Relaxed structures: K2SrSnBr6

One point defect at a time was put into K2SrSnBr6: Br vacancy (site 1 of 2); Br vacancy (site 2 of 2); K interstitial. The perfect cell has 30 atoms. Its lattice was held, and the atoms relaxed.

K2SrSnBr6 (R3), relaxed in HSE06:
{"group": "R3", "cell": {"a": 8.051, "c": 20.597}, "sites": [["Br", "9b", 0.0141, 0.3968, 0.5492], ["Br", "9b", 0.0213, 0.6203, 0.0473], ["K", "3a", 0, 0, 0], ["K", "3a", 0, 0, 0.5008], ["Sn", "3a", 0, 0, 0.29], ["Sr", "3a", 0, 0, 0.7888]]}

A neutral Br vacancy (site 1 of 2) in K2SrSnBr6 (R3), 30-atom cell, spin-polarized, relaxed in HSE06:
29
Lattice="4.0253 6.972 0 4.0253 -6.972 0 0 0 -20.5968" pbc="T T T"
Br 5.444 -4.249 -19.572
Br 1.676 -2.653 -19.585
Br 4.904 -0.169 -19.582
Sr 4.017 2.304 -18.081
K 4.016 -2.325 -17.202
Br 2.555 0.443 -16.072
Br 6.398 1.997 -16.089
Br 3.116 4.574 -16.118
Sn 4.014 -6.935 -14.612
K 3.936 2.394 -13.718
Br 5.742 -0.119 -12.687
Br 4.839 -4.813 -12.619
Br 1.372 -1.875 -12.636
Sr 4.089 -2.167 -11.345
K 4.04 6.891 -10.073
Br 6.282 -2.755 -9.385
Br 3.148 -0.253 -9.262
Sn 4.367 2.384 -8.009
K 4.151 -2.239 -6.724
Br 5.635 0.554 -6.063
Br 4.957 4.557 -6.069
Br 1.518 2.038 -5.761
Sr 0.014 -0.022 -4.345
K 3.988 2.303 -3.66
Br 6.523 -1.942 -2.463
Br 2.405 -0.417 -2.43
Br 3.037 -4.796 -2.344
Sn 4.001 -2.396 -0.922
K 3.994 6.918 -0.023

A neutral Br vacancy (site 1 of 2) in K2SrSnBr6 (R3), 30-atom cell, spin-polarized, relaxed in PBEsol:
29
Lattice="3.9777 6.8897 0 3.9777 -6.8897 0 0 0 -20.151" pbc="T T T"
Br 5.39 -4.189 -19.166
Br 1.677 -2.65 -19.2
Br 4.877 -0.189 -19.158
Sr 3.975 2.264 -17.665
K 3.951 -2.316 -16.798
Br 2.488 0.422 -15.716
Br 6.273 1.99 -15.677
Br 3.056 4.477 -15.744
Sn 7.895 -0.011 -14.228
K 3.828 2.311 -13.355
Br 5.597 -0.222 -12.388
Br 4.716 -4.823 -12.253
Br 1.208 -1.871 -12.249
Sr 3.91 -2.209 -11.021
K 7.858 -0.037 -9.69
Br 6.136 -2.736 -9.112
Br 3.093 -0.173 -9.022
Sn 4.299 2.396 -7.966
K 4.152 -2.166 -6.464
Br 5.716 0.611 -6.099
Br 4.926 4.541 -6.015
Br 1.657 1.995 -5.779
Sr 0.098 0.018 -4.322
K 4.035 2.307 -3.653
Br 6.471 -1.882 -2.5
Br 3.077 -4.724 -2.375
Br 2.439 -0.361 -2.421
Sn 4.003 -2.344 -0.908
K 3.982 6.835 -0.07

A neutral Br vacancy (site 1 of 2) in K2SrSnBr6 (R3), 30-atom cell, spin-polarized, relaxed in r2SCAN:
29
Lattice="4.0168 6.9573 0 4.0168 -6.9573 0 0 0 -20.3774" pbc="T T T"
Br 5.436 -4.253 -19.378
Br 1.676 -2.669 -19.406
Br 4.924 -0.185 -19.372
Sr 4.008 2.283 -17.864
K 3.991 -2.338 -17.005
Br 2.53 0.411 -15.888
Br 6.358 2.008 -15.864
Br 3.073 4.534 -15.926
Sn 7.978 0 -14.397
K 3.875 2.35 -13.527
Br 5.666 -0.186 -12.535
Br 4.784 -4.848 -12.415
Br 1.256 -1.896 -12.407
Sr 3.986 -2.208 -11.161
K 7.961 -0.022 -9.812
Br 6.229 -2.744 -9.232
Br 3.121 -0.189 -9.133
Sn 4.409 2.42 -8.046
K 4.187 -2.191 -6.573
Br 5.738 0.595 -6.13
Br 4.982 4.582 -6.065
Br 1.605 2.018 -5.809
Sr 0.075 0.004 -4.342
K 4.041 2.317 -3.706
Br 6.529 -1.93 -2.507
Br 3.063 -4.772 -2.377
Br 2.456 -0.37 -2.432
Sn 4.023 -2.381 -0.917
K 4.007 6.898 -0.06

A neutral Br vacancy (site 2 of 2) in K2SrSnBr6 (R3), 30-atom cell, spin-polarized, relaxed in HSE06:
29
Lattice="4.0253 6.972 0 4.0253 -6.972 0 0 0 -20.5968" pbc="T T T"
Br 5.486 -4.142 -19.674
Br 1.664 -2.631 -19.716
Br 4.861 -0.114 -19.708
Sr 4.045 2.349 -18.053
K 4.043 -2.338 -17.223
Br 2.601 0.359 -16.154
Br 6.329 2.181 -16.193
Br 3.093 4.538 -16.089
Sn 0.281 -0.345 -14.448
K 4.097 2.228 -13.857
Br 5.077 -4.823 -12.567
Br 5.794 -0.331 -12.644
Sr 4.238 -2.347 -11.145
K 3.955 -6.805 -10.167
Br 2.419 -4.053 -9.41
Br 3.076 -0.134 -9.371
Br 6.422 -2.528 -9.119
Sn 3.968 2.307 -7.738
K 3.931 -2.306 -6.838
Br 1.638 1.963 -5.981
Br 5.435 0.469 -5.928
Br 4.836 4.437 -5.898
Sr 8.008 -0.022 -4.352
K 3.999 2.307 -3.372
Br 3.126 -4.754 -2.48
Br 6.556 -1.889 -2.455
Br 2.347 -0.357 -2.499
Sn 4.001 -2.315 -0.889
K 4.006 -6.937 -0.016

A neutral Br vacancy (site 2 of 2) in K2SrSnBr6 (R3), 30-atom cell, spin-polarized, relaxed in PBEsol:
29
Lattice="3.9777 6.8897 0 3.9777 -6.8897 0 0 0 -20.151" pbc="T T T"
K 0.03 0.007 -20.136
Br 5.5 -4.117 -19.231
Br 1.706 -2.611 -19.202
Br 4.86 -0.149 -19.227
Sr 4.074 2.284 -17.595
K 4.059 -2.357 -16.796
Br 2.675 0.343 -15.695
Br 6.349 2.064 -15.726
Br 3.137 4.461 -15.693
Sn 0.345 -0.301 -14.054
K 4.088 2.281 -13.425
Br 5.767 -0.302 -12.399
Br 4.983 -4.782 -12.317
Sr 4.018 -2.26 -11.09
K 7.801 0.17 -9.867
Br 6.226 2.935 -9.346
Br 2.997 -0.094 -9.229
Br 6.196 -2.554 -9.054
Sn 3.848 2.31 -7.659
K 3.84 -2.255 -6.762
Br 5.379 0.493 -5.882
Br 1.571 1.978 -5.855
Br 4.735 4.429 -5.835
Sr 7.895 -0.01 -4.27
K 3.941 2.271 -3.349
Br 2.326 -0.384 -2.453
Br 3.068 -4.719 -2.382
Br 6.497 -1.878 -2.39
Sn 3.987 -2.311 -0.855

A neutral Br vacancy (site 2 of 2) in K2SrSnBr6 (R3), 30-atom cell, spin-polarized, relaxed in r2SCAN:
29
Lattice="4.0168 6.9573 0 4.0168 -6.9573 0 0 0 -20.3774" pbc="T T T"
K 0.021 0.013 -20.374
Br 5.539 -4.162 -19.454
Br 4.902 -0.137 -19.462
Br 1.705 -2.626 -19.441
Sr 4.101 2.317 -17.806
K 4.1 -2.366 -17.013
Br 2.689 0.331 -15.89
Br 6.398 2.135 -15.937
Br 3.15 4.52 -15.878
Sn 0.395 -0.377 -14.196
K 4.143 2.288 -13.601
Br 5.813 -0.312 -12.528
Br 5.073 -4.828 -12.433
Sr 4.088 -2.298 -11.181
K 7.879 0.183 -9.973
Br 6.295 2.956 -9.436
Br 3.017 -0.106 -9.32
Br 6.281 -2.56 -9.114
Sn 3.882 2.335 -7.726
K 3.873 -2.274 -6.823
Br 5.429 0.486 -5.937
Br 1.578 1.995 -5.926
Br 4.782 4.469 -5.896
Sr 7.968 -0.011 -4.311
K 3.979 2.294 -3.391
Br 2.354 -0.374 -2.486
Br 3.083 -4.76 -2.415
Br 6.559 -1.908 -2.418
Sn 4.018 -2.328 -0.863

A neutral K interstitial in K2SrSnBr6 (R3), 30-atom cell, spin-polarized, relaxed in HSE06:
31
Lattice="4.0253 6.972 0 4.0253 -6.972 0 0 0 -20.5968" pbc="T T T"
Br 5.355 -4.394 -19.739
Br 1.567 -2.441 -19.739
Br 5.153 -0.137 -19.739
Sr 4.025 2.324 -18.181
K 0 0 -17.472
K 4.025 -2.324 -17.313
Br 2.828 0.36 -16.283
Br 6.325 2.269 -16.283
Br 2.923 4.343 -16.283
K 4.025 2.324 -13.994
Sn 0 0 -13.705
Br 5.226 -4.538 -12.576
Br 1.507 -2.257 -12.576
Br 5.343 -0.177 -12.576
Sr 4.025 -2.324 -10.997
K 0 0 -10.197
Br 2.653 -4.279 -9.055
Br 6.404 -2.535 -9.055
Br 3.019 -0.159 -9.055
Sn 4.025 2.324 -7.803
K 4.025 -2.324 -6.69
Br 5.422 0.486 -5.863
Br 1.735 2.034 -5.863
Br 4.919 4.452 -5.863
Sr 0 0 -4.554
K 4.025 2.324 -3.463
Br 3.192 -4.634 -2.629
Br 6.442 -1.891 -2.629
Br 2.442 -0.448 -2.629
Sn 4.025 -2.324 -0.985
K 0 0 -0.561

A neutral K interstitial in K2SrSnBr6 (R3), 30-atom cell, spin-polarized, relaxed in PBEsol:
31
Lattice="3.9777 6.8897 0 3.9777 -6.8897 0 0 0 -20.151" pbc="T T T"
Br 5.303 -4.428 -19.057
Br 1.469 -2.379 -19.057
Br 5.161 -0.083 -19.057
Sr 3.978 2.297 -17.587
K 0 0 -17.355
K 3.978 -2.297 -16.831
Br 2.665 0.367 -15.64
Br 6.306 2.124 -15.64
Br 2.963 4.399 -15.64
Sn 0 0 -13.905
K 3.978 2.297 -13.347
Br 4.968 -4.689 -12.323
Br 1.411 -1.958 -12.323
Br 5.554 -0.243 -12.323
Sr 3.978 -2.297 -10.834
K 0 0 -9.997
Br 2.648 -4.208 -8.965
Br 6.298 -2.492 -8.965
Br 2.987 -0.189 -8.965
Sn 3.978 2.297 -7.705
K 3.978 -2.297 -6.552
Br 5.347 0.502 -5.853
Br 1.739 2.007 -5.853
Br 4.847 4.38 -5.853
Sr 0 0 -4.549
K 3.978 2.297 -3.426
Br 3.2 -4.565 -2.709
Br 6.331 -1.836 -2.709
Br 2.403 -0.489 -2.709
Sn 3.978 -2.297 -0.951
K 0 0 -0.652

A neutral K interstitial in K2SrSnBr6 (R3), 30-atom cell, spin-polarized, relaxed in r2SCAN:
31
Lattice="4.0168 6.9573 0 4.0168 -6.9573 0 0 0 -20.3774" pbc="T T T"
Br 5.352 -4.419 -19.521
Br 1.531 -2.425 -19.521
Br 5.168 -0.113 -19.521
Sr 4.017 2.319 -17.956
K 0 0 -17.327
K 4.017 -2.319 -17.174
Br 2.82 0.336 -16.073
Br 6.333 2.275 -16.073
Br 2.897 4.347 -16.073
K 4.017 2.319 -13.815
Sn 0 0 -13.624
Br 5.214 -4.54 -12.436
Br 1.495 -2.245 -12.436
Br 5.342 -0.172 -12.436
Sr 4.017 -2.319 -10.864
K 0 0 -10.149
Br 2.701 -4.297 -8.919
Br 6.388 -2.47 -8.919
Br 2.962 -0.191 -8.919
Sn 4.017 2.319 -7.747
K 4.017 -2.319 -6.569
Br 5.377 0.496 -5.791
Br 1.758 2.053 -5.791
Br 4.916 4.409 -5.791
Sr 0 0 -4.566
K 4.017 2.319 -3.385
Br 3.204 -4.605 -2.64
Br 6.403 -1.88 -2.64
Br 2.444 -0.472 -2.64
Sn 4.017 -2.319 -0.993
K 0 0 -0.586
